Ba2CrSbSO5 (I4mm)

Ba2CrSbSO5 was modelled from Ba2CrNbO6 (Fm-3m) by replacing 16.7% of the O by S in an ordered pattern, then replacing Nb by Sb.

r2SCAN: meta-GGA DFT (our DFT code), gave the structure
HSE06: hybrid DFT (our DFT code), relaxed for itself
PBEsol: plane-wave DFT (our DFT code), relaxed for itself

Computing times, on virtual CPUs of a shared AMD EPYC server
Method | k-points | One run
r2SCAN (our DFT code) | 7×7×7 | 2.4 min on 1 CPU
PBEsol (our DFT code) | 7×7×7 | 2.3 min on 1 CPU
LAK (VASP) | 7×7×7 | not given
OFR2 (VASP) | 7×7×7 | not given
HSE06 (our DFT code) | 3×3×3 | 84 s on 1 CPU
PBEsol+DMFT (w2dynamics) | 8×8×8 | not given
One run is the wall time to compute the 10-atom cell from scratch, at fixed geometry with those k-points, plus any analysis of its bands, orbitals and charges, which differs between methods. Semilocal runs correct the energies, forces and stresses of HSE06 (our DFT code) for a coarse k-mesh, and a single run's time leaves them out. DMFT's k-points and times are for primitive cells, which can have fewer atoms, and one run covers its bands and all the iterations of its loop.

Spin-orbit coupling is left out of the properties listed below, though the crystal holds Sb. The formation energy's elemental references include the S8 molecule. The HSE06 k-mesh is coarse, which can put its gap about 0.05 eV off. Bulk Ba2CrSbSO5 was computed with parallel spins. At its relaxed geometry under PBEsol, the lower of two antiparallel starts ends about 40 meV per magnetic atom higher, and no other order was tried.

Property | Method and value
Band gap (eV) | r2SCAN gives 0.13, HSE06 gives 0.83, PBEsol gives 0.00
Formation energy (eV/atom) | r2SCAN gives −2.124, HSE06 gives −1.963, PBEsol gives −1.912
Spin moment per atom (μB) | r2SCAN gives 0.30, HSE06 gives 0.30, PBEsol gives 0.30
Volume per atom (Å³) | r2SCAN gives 14.79, HSE06 gives 14.67, PBEsol gives 14.56

The r2SCAN gap is so narrow that the bands may be crossed or inverted. Dynamical mean-field theory (PBEsol+DMFT in w2dynamics; U = 5.7 eV and J = 0.7 eV on Cr d; a static U of 8 eV on O p and 3 eV on S p and 2 eV on Sb p) describes the paramagnet at 600 K. Such results depend on U and J, and a gap is typically 0.6 eV off. The paramagnet is an insulator, whose states are 53% Cr d just below the gap and 58% just above. It has a gap of about 0.9 eV and unscreened d moments of up to 3.0 μB.

At 0 K, r2SCAN finds it unstable, with imaginary vibration at the zone centre (down to 71i cm⁻¹).

data_Ba2CrSbSO5
_symmetry_space_group_name_H-M 'I4mm'
_symmetry_Int_Tables_number 107
_cell_length_a 5.791
_cell_length_b 5.791
_cell_length_c 8.822
_cell_angle_alpha 90
_cell_angle_beta 90
_cell_angle_gamma 90
loop_
_atom_site_label
_atom_site_fract_x
_atom_site_fract_y
_atom_site_fract_z
S1 0 0 0.7589
O1 0 0 0.2563
O2 0.2541 0.2541 0.001
Cr1 0 0 0.0158
Sb1 0 0 0.4824
Ba1 0 0.5 0.2414